Computed properties of Mg3La3Pt2Ni (P-62m)

Mg3La3Pt2Ni was derived from Mg3La3Pt2Pd (P-62m) by replacing Pd by Ni.

r2SCAN: meta-GGA DFT (VASP), gave the structure
PBEsol: plane-wave DFT (VASP), relaxed for itself
PET-OMat-S: machine-learned potential, relaxed for itself

Computing times, on virtual CPUs of a shared Intel Xeon server
Method | k-points | One run
r2SCAN (VASP) | 5×5×8 | 3.2 min on 6 CPUs
PBEsol (VASP) | 5×5×8 | 4.3 min on 1 CPU
OFR2 (VASP) | 5×5×8 | 7.7 min on 2 CPUs
SCAN (VASP) | 5×5×8 | 15 min on 2 CPUs
PET-OMat-S | n/a | under 1 s on 1 CPU
One run is the wall time to compute the 9-atom cell from scratch, at fixed geometry with those k-points, plus any analysis of its bands, orbitals and charges, which differs between methods.

The properties listed below are for a state with no moment on Ni. The density of states is a broadened average over interpolated bands, and can be 20% or more from the value at the Fermi level itself.

data_Mg3La3Pt2Ni
_symmetry_space_group_name_H-M 'P-62m'
_symmetry_Int_Tables_number 189
_cell_length_a 7.641
_cell_length_b 7.641
_cell_length_c 4.118
_cell_angle_alpha 90
_cell_angle_beta 90
_cell_angle_gamma 120
loop_
_atom_site_label
_atom_site_fract_x
_atom_site_fract_y
_atom_site_fract_z
Mg1 0 0.7688 0.5
Ni1 0 0 0
La1 0 0.4136 0
Pt1 0.3333 0.6667 0.5

Property | r2SCAN | PBEsol | PET-OMat-S
Formation energy (eV/atom) | −0.730 | −0.657 | −0.701
Volume per atom (Å³) | 23.14 | 22.36 | 23.31
Bulk modulus (GPa) | n/a | n/a | 64
Density of states at E_F (states/eV per atom) | 0.75 | 0.75 | n/a

It has no band gap in r2SCAN.

At 0 K, PET-OMat-S finds no imaginary vibration in a supercell of 18 atoms.